Relaxed structures: V4GaSe8

Films of V4GaSe8 with (001) faces were cut to different thicknesses. Each has the bulk's composition, and bare surfaces. The in-plane lattice was held at the bulk's, and all atoms relaxed.

V4GaSe8 (F-43m), spin-polarized, relaxed in r2SCAN:
{"group": "F-43m", "cell": {"a": 10.203}, "sites": [["Ga", "4a", 0, 0, 0], ["Se", "16e", 0.1307, 0.1307, 0.6307], ["Se", "16e", 0.1365, 0.1365, 0.1365], ["V", "16e", 0.1041, 0.1041, 0.3959]]}

The (001) surface of V4GaSe8 (F-43m), 5.0 Å film, spin-polarized, relaxed in PBEsol:
13
Lattice="7.1056 0 0 0 7.1056 0 0 0 15.774" pbc="T T F"
Se 0 1.759 6.366
Se 0 5.347 6.366
Se 3.553 1.51 6.534
Se 3.553 5.596 6.534
V 1.541 0 7.046
V 5.565 0 7.046
Ga 3.553 3.553 7.887
V 0 1.541 8.728
V 0 5.565 8.728
Se 1.51 3.553 9.24
Se 5.596 3.553 9.24
Se 1.759 0 9.408
Se 5.347 0 9.408

The (001) surface of V4GaSe8 (F-43m), 10.0 Å film, spin-polarized, relaxed in r2SCAN (doubtful: the cells may differ in a second way, such as a distortion that only some of them made, so their differences needn't come from the stated change):
26
Lattice="7.2143 0 0 0 7.2143 0 0 0 20.7982" pbc="T T F"
Se 3.607 1.646 6.21
Se 3.607 5.568 6.21
Se 0 1.652 6.485
Se 0 5.562 6.485
V 1.815 0 6.942
V 5.399 0 6.942
Ga 3.607 3.607 7.645
V 0 1.598 8.953
V 0 5.616 8.953
Se 1.669 3.607 9.168
Se 5.545 3.607 9.168
Se 1.858 0 9.275
Se 5.356 0 9.275
Se 3.607 1.749 11.523
Se 3.607 5.465 11.523
Se 0 1.938 11.63
Se 0 5.276 11.63
V 2.009 3.607 11.845
V 5.205 3.607 11.845
Ga 0 0 13.154
V 3.607 1.792 13.856
V 3.607 5.423 13.856
Se 1.955 3.607 14.313
Se 5.259 3.607 14.313
Se 1.961 0 14.588
Se 5.253 0 14.588

The (001) surface of V4GaSe8 (F-43m), 10.0 Å film, spin-polarized, relaxed in PBEsol:
26
Lattice="7.1056 0 0 0 7.1056 0 0 0 20.7982" pbc="T T F"
Se 3.553 1.497 6.443
Se 3.553 5.609 6.443
Se 0 1.809 6.548
Se 0 5.297 6.548
V 1.532 0 7.038
V 5.573 0 7.038
Ga 3.553 3.553 7.732
V 0 1.512 8.984
V 0 5.594 8.984
Se 1.606 3.553 9.23
Se 5.5 3.553 9.23
Se 1.863 0 9.346
Se 5.243 0 9.346
Se 3.553 1.69 11.452
Se 3.553 5.415 11.452
Se 0 1.947 11.568
Se 0 5.158 11.568
V 2.041 3.553 11.814
V 5.065 3.553 11.814
Ga 0 0 13.067
V 3.553 2.021 13.76
V 3.553 5.085 13.76
Se 1.744 3.553 14.25
Se 5.362 3.553 14.25
Se 2.056 0 14.355
Se 5.05 0 14.355

The (001) surface of V4GaSe8 (F-43m), 15.1 Å film, spin-polarized, relaxed in PBEsol:
39
Lattice="7.1056 0 0 0 7.1056 0 0 0 25.8224" pbc="T T F"
Se 3.553 1.497 6.441
Se 3.553 5.609 6.441
Se 0 1.81 6.542
Se 0 5.296 6.542
V 1.534 0 7.038
V 5.571 0 7.038
Ga 3.553 3.553 7.733
V 0 1.515 8.974
V 0 5.591 8.974
Se 1.619 3.553 9.241
Se 5.486 3.553 9.241
Se 1.866 0 9.349
Se 5.24 0 9.349
Se 0 1.976 11.537
Se 0 5.129 11.537
Se 3.553 1.671 11.584
Se 3.553 5.435 11.584
V 2.08 3.553 11.862
V 5.025 3.553 11.862
Ga 0 0 12.911
V 3.553 2.08 13.961
V 3.553 5.025 13.961
Se 1.671 3.553 14.238
Se 5.435 3.553 14.238
Se 1.976 0 14.285
Se 5.129 0 14.285
Se 0 1.866 16.473
Se 0 5.24 16.473
Se 3.553 1.619 16.581
Se 3.553 5.486 16.581
V 1.515 0 16.849
V 5.591 0 16.849
Ga 3.553 3.553 18.09
V 0 1.534 18.784
V 0 5.571 18.784
Se 1.81 0 19.28
Se 5.296 0 19.28
Se 1.497 3.553 19.381
Se 5.609 3.553 19.381
